Crystal record: EuAl2Se4 (Cccm)

The starting structure is Materials Project mp-1103552.

VASP relaxed the atoms and the lattice in PBE+U, with PBE PAW potentials (Al, Se, Eu), a 520 eV cutoff, Gaussian smearing of 0.05 eV, U = 6 eV on Eu f and 4×4×2 k-points along the computed cell's own vectors. The spins are collinear and spin–orbit coupling is left out, so no moment has an orbital part. An atom's moment is the part within a sphere round it, so the atoms' moments needn't add up to the cell's. In a test, a search of spin orders like the one below ended with antiparallel spins for three in four known antiferromagnets, and with parallel ones for seven in eight ferromagnets.

Computing times, on virtual CPUs of a shared Intel Xeon server
Method | k-points | Work | Runs | Total CPU time
PBE+U (VASP) | 4×4×2 | 1 cell of 14 atoms, relaxed | 6 | 9.1 h
A total includes any relaxation, mostly from another method's geometry, and further runs for band edges, spin states, other properties or references, whose cells and meshes can differ.

The PBE+U formation energy is against the pure elements, each relaxed by the same method. It includes the fitted corrections of Wang et al. (2021) that the Materials Project uses: −0.472 eV for each Se. In a test on known compounds, such values lay typically 0.05 eV per atom from measured enthalpies, and over 0.18 in one case of ten. It doesn't show whether the crystal is stable against other compounds.

The crystal is orthorhombic, Cccm (No. 66), with a = 6.259 Å, b = 11.041 Å, c = 11.075 Å. These and the sites are of the conventional cell, and the computed one has 14 atoms.

Element | Site | Position | Spin moment in PBE+U (μB)
Al | 8l | 0.0011, 0.2404, 0 | 0.00
Se | 8l | 0.2342, 0.5834, 0 | −0.01
Se | 8k | 1/4, 1/4, 0.1671 | −0.01
Eu | 4b | 0, 1/2, 1/4 | 6.74

Property | Method and value
Net spin moment of the 14-atom cell | PBE+U gives 14.00 μB
Formation energy | PBE+U gives −1.525 eV/atom
Volume | PBE+U gives 27.34 Å³ per atom

In PBE+U the state given has parallel spins, and a gap at the computed k-points. Its spins started with sizes of 7 μB on Eu. The crystal was first relaxed from a start with parallel spins, and two other patterns of signs were then tried at that geometry. The first state is the one given. The nearest other had antiparallel spins that cancel, and lay within 1 meV per atom of Eu of it, above or below. So small a difference leaves the true order open. The relaxation kept the symmetry of the atoms and their starting spins. Any distortions of under 0.02 Å were then averaged out.